Relaxed structures: InGa2

In InGa2, a fraction x of the Ga atoms was replaced by Ge. Every composition used one cell of 12 atoms with 8 of these sites, and the atoms and the lattice relaxed.

InGa2 (C2/m), relaxed in PBEsol:
{"group": "C2/m", "cell": {"a": 4.547, "b": 4.54, "c": 6.324, "beta": 110.63}, "sites": [["Ga", "4i", 0.1795, 0.5, 0.3576], ["In", "2a", 0, 0, 0]]}

InGa2 (C2/m), relaxed in r2SCAN:
{"group": "C2/m", "cell": {"a": 4.566, "b": 4.547, "c": 6.396, "beta": 110.57}, "sites": [["Ga", "4i", 0.1805, 0.5, 0.3597], ["In", "2a", 0, 0, 0]]}

InGa2 (C2/m), relaxed in HISS:
{"group": "C2/m", "cell": {"a": 4.583, "b": 4.574, "c": 6.387, "beta": 110.61}, "sites": [["Ga", "4i", 0.1793, 0.5, 0.3576], ["In", "2a", 0, 0, 0]]}

InGa2 (C2/m), relaxed in HSE06:
{"group": "C2/m", "cell": {"a": 4.606, "b": 4.599, "c": 6.419, "beta": 110.58}, "sites": [["Ga", "4i", 0.1794, 0.5, 0.3575], ["In", "2a", 0, 0, 0]]}

In2Ga3Ge (Pm), relaxed in PBEsol:
{"group": "Pm", "cell": {"a": 4.619, "b": 4.443, "c": 6.387, "beta": 110.2}, "sites": [["Ga", "1a", 0.6848, 0, 0.3583], ["Ga", "1b", 0.1762, 0.5, 0.3564], ["Ga", "1b", 0.8176, 0.5, 0.6463], ["Ge", "1a", 0.3201, 0, 0.6379], ["In", "1a", 0.0002, 0, 0.9975], ["In", "1b", 0.5012, 0.5, 0.0036]]}

In2Ga3Ge (Pm), relaxed in HISS:
{"group": "Pm", "cell": {"a": 4.659, "b": 4.493, "c": 6.39, "beta": 108.05}, "sites": [["Ga", "1a", 0.743, 0, 0.3604], ["Ga", "1b", 0.1345, 0.5, 0.3638], ["Ga", "1b", 0.7605, 0.5, 0.6461], ["Ge", "1a", 0.3693, 0, 0.628], ["In", "1a", 0.0084, 0, 0.9838], ["In", "1b", 0.4843, 0.5, 0.0179]]}

In2Ga3Ge (Pm), relaxed in HSE06:
{"group": "Pm", "cell": {"a": 4.688, "b": 4.5, "c": 6.444, "beta": 108.89}, "sites": [["Ga", "1a", 0.7292, 0, 0.3593], ["Ga", "1b", 0.1408, 0.5, 0.3619], ["Ga", "1b", 0.7742, 0.5, 0.6466], ["Ge", "1a", 0.3644, 0, 0.632], ["In", "1a", 0.0078, 0, 0.9899], ["In", "1b", 0.4837, 0.5, 0.0102]]}

In2GaGe3 (Pm), relaxed in PBEsol:
{"group": "Pm", "cell": {"a": 4.966, "b": 5.107, "c": 5.484, "beta": 116.54}, "sites": [["Ga", "1a", 0.3228, 0, 0.6494], ["Ge", "1a", 0.6999, 0, 0.4024], ["Ge", "1b", 0.175, 0.5, 0.3463], ["Ge", "1b", 0.8015, 0.5, 0.6006], ["In", "1a", 0.0092, 0, 0.0216], ["In", "1b", 0.4916, 0.5, 0.9798]]}

InGe2 (C2/m), relaxed in PBEsol:
{"group": "C2/m", "cell": {"a": 4.679, "b": 4.691, "c": 6.114, "beta": 112.2}, "sites": [["Ge", "4i", 0.1829, 0.5, 0.3649], ["In", "2a", 0, 0, 0]]}

InGe2 (C2/m), relaxed in r2SCAN:
{"group": "C2/m", "cell": {"a": 4.762, "b": 4.768, "c": 6.088, "beta": 112.29}, "sites": [["Ge", "4i", 0.1915, 0.5, 0.3737], ["In", "2a", 0, 0, 0]]}

InGe2 (C2/m), relaxed in HISS:
{"group": "C2/m", "cell": {"a": 4.713, "b": 4.748, "c": 6.103, "beta": 112.49}, "sites": [["Ge", "4i", 0.1851, 0.5, 0.3696], ["In", "2a", 0, 0, 0]]}

InGe2 (C2/m), relaxed in HSE06:
{"group": "C2/m", "cell": {"a": 4.723, "b": 4.764, "c": 6.14, "beta": 112.32}, "sites": [["Ge", "4i", 0.185, 0.5, 0.3688], ["In", "2a", 0, 0, 0]]}
